Trigonal WNbC from first principles

WNbC was built from WMoC (P-3m1; itself made from Mo2C by substitution) by replacing Mo by Nb.

How was it computed?
We optimised the atoms and lattice with plane-wave r2SCAN in our DFT code, keeping the symmetry. For comparison we relaxed it with PBEsol (our DFT code).

Computing times, on virtual CPUs of a shared AMD EPYC server
Method | k-points | One run
r2SCAN (our DFT code) | 13×13×4 | 34 s on 1 CPU
PBEsol (our DFT code) | 13×13×4 | 26 s on 1 CPU
r2SCAN+SOC (our DFT code) | 13×13×4 | 88 s on 1 CPU
MS1 (VASP) | 13×13×4 | not given
HSE06 (our DFT code) | 11×11×3 | 64 s on 2 CPUs
PBEsol+DMFT (w2dynamics) | 18×18×6 | not given
One run is the wall time to compute the 6-atom cell from scratch, at fixed geometry with those k-points, plus any analysis of its bands, orbitals and charges, which differs between methods. DMFT's k-points and times are for primitive cells, which can have fewer atoms, and one run covers its bands and all the iterations of its loop.

The formation energy's elemental references include diamond-cubic C. The plasma energy is the unscreened one, from the bands' slopes on the Fermi surface, which was sampled on a fine grid of its own, and not on the k-mesh. It is not the plasmon's energy, which is shifted by transitions between bands. Among metals that have been measured, Drude fits to optical data mostly come within 10% of such values for simple and noble metals. They are up to about 40% lower for transition metals and their compounds, and lower still for strongly correlated ones. The mean over directions is a root mean square. Spin-orbit coupling can matter with W: in tests on metals with 5d elements, it lowered the plasma energy by 5% typically and 17% at most. The resistivity is only the part that phonons cause in a perfect, ordered crystal, by the Boltzmann equation with harmonic phonons and no thermal expansion. In tests, half of 74 compounds measured 1.1 to 2 times r2SCAN's value, or 1.2 to 2.1 times PBEsol's, in part from their defects. A quarter measured more, carbides often several times as much, and a few about a third less than was computed. Spin-orbit coupling is left out, and can matter with W: in tests with Ta, W, Re, Ir and Pt, leaving it out put the resistivity 4 to 36% low. The mean over directions is the inverse of the mean conductivity, and is near a polycrystal's value.

Where are the atoms?
The crystal is trigonal (P-3m1). Its primitive cell in POSCAR format:
WNbC
1.0
3.0957 0 0
-1.5479 2.681 0
0 0 9.5723
C Nb W
2 2 2
Direct
0 0 0.2602
0 0 0.7398
0.3333 0.6667 0.1305
0.6667 0.3333 0.8695
0.6667 0.3333 0.3815
0.3333 0.6667 0.6185

What is known of its stability?
At 0 K, r2SCAN finds no imaginary vibration in a supercell of 300 atoms.

What does the calculation predict?
Method | Formation energy (eV/atom) | Volume per atom (Å³) | Resistivity from phonons at 300 K (mean over directions), in μΩ cm | Drude plasma energy (mean over directions), in eV
r2SCAN | −0.341 | 13.24 | 16.5 | 5.38
PBEsol | −0.339 | 13.03 | 14.4 | 5.30

It has no band gap in r2SCAN, and the states at the Fermi level are mainly W d and Nb d. It has none in HSE06 either. Dynamical mean-field theory (PBEsol+DMFT in w2dynamics; U = 3 eV and J = 0.48 eV on Nb d) describes the paramagnet at 600 K. Such results depend on U and J. The paramagnet is a Fermi liquid. It has a mass enhancement of 1.0 and no large unscreened d moment.